Relaxed structures: TaCo3

In TaCo3, a fraction x of the Co atoms was replaced by Ru. Every composition used one cell of 8 atoms with 6 of these sites, and the atoms and the lattice relaxed.

TaCo2Ru (P4/mmm), relaxed in HSE06 (our DFT code):
{"group": "P4/mmm", "cell": {"a": 3.681, "c": 3.701}, "sites": [["Co", "2e", 0, 0.5, 0.5], ["Ru", "1c", 0.5, 0.5, 0], ["Ta", "1a", 0, 0, 0]]}

Ta2Co3Ru3 (Fmmm), relaxed in PBEsol (our DFT code):
{"group": "Fmmm", "cell": {"a": 7.431, "b": 7.489, "c": 7.491}, "sites": [["Co", "4a", 0, 0, 0], ["Co", "8c", 0, 0.25, 0.25], ["Ru", "4b", 0, 0, 0.5], ["Ru", "8e", 0.25, 0.25, 0], ["Ta", "8d", 0.25, 0, 0.25]]}

Ta2Co3Ru3 (Fmmm), relaxed in LDA (VASP):
{"group": "Fmmm", "cell": {"a": 7.368, "b": 7.436, "c": 7.461}, "sites": [["Co", "4a", 0, 0, 0], ["Co", "8c", 0, 0.25, 0.25], ["Ru", "4b", 0, 0, 0.5], ["Ru", "8e", 0.25, 0.25, 0], ["Ta", "8d", 0.25, 0, 0.25]]}

Ta2Co3Ru3 (Fmmm), relaxed in optPBE-vdW (VASP):
{"group": "Fmmm", "cell": {"a": 7.544, "b": 7.589, "c": 7.596}, "sites": [["Co", "4b", 0, 0, 0.5], ["Co", "8c", 0, 0.25, 0.25], ["Ru", "4a", 0, 0, 0], ["Ru", "8d", 0.25, 0, 0.25], ["Ta", "8e", 0.25, 0.25, 0]]}

Ta2Co3Ru3 (Fmmm), relaxed in HSE06 (our DFT code):
{"group": "Fmmm", "cell": {"a": 7.457, "b": 7.477, "c": 7.48}, "sites": [["Co", "4a", 0, 0, 0], ["Co", "8e", 0.25, 0.25, 0], ["Ru", "4b", 0, 0, 0.5], ["Ru", "8c", 0, 0.25, 0.25], ["Ta", "8d", 0.25, 0, 0.25]]}

Ta2CoRu5 (I4/mmm), relaxed in PBEsol (our DFT code):
{"group": "I4/mmm", "cell": {"a": 5.403, "c": 7.63}, "sites": [["Co", "2b", 0, 0, 0.5], ["Ru", "2a", 0, 0, 0], ["Ru", "8f", 0.25, 0.25, 0.25], ["Ta", "4c", 0, 0.5, 0]]}

Ta2CoRu5 (I4/mmm), relaxed in LDA (VASP):
{"group": "I4/mmm", "cell": {"a": 5.369, "c": 7.594}, "sites": [["Co", "2b", 0, 0, 0.5], ["Ru", "2a", 0, 0, 0], ["Ru", "8f", 0.25, 0.25, 0.25], ["Ta", "4c", 0, 0.5, 0]]}

Ta2CoRu5 (I4/mmm), relaxed in HSE06 (our DFT code):
{"group": "I4/mmm", "cell": {"a": 5.382, "c": 7.684}, "sites": [["Co", "2b", 0, 0, 0.5], ["Ru", "2a", 0, 0, 0], ["Ru", "8f", 0.25, 0.25, 0.25], ["Ta", "4c", 0, 0.5, 0]]}

TaRu3 (Pm-3m), relaxed in LDA (VASP):
{"group": "Pm-3m", "cell": {"a": 3.834}, "sites": [["Ru", "3c", 0, 0.5, 0.5], ["Ta", "1a", 0, 0, 0]]}

TaRu3 (Pm-3m), relaxed in optPBE-vdW (VASP):
{"group": "Pm-3m", "cell": {"a": 3.908}, "sites": [["Ru", "3c", 0, 0.5, 0.5], ["Ta", "1a", 0, 0, 0]]}
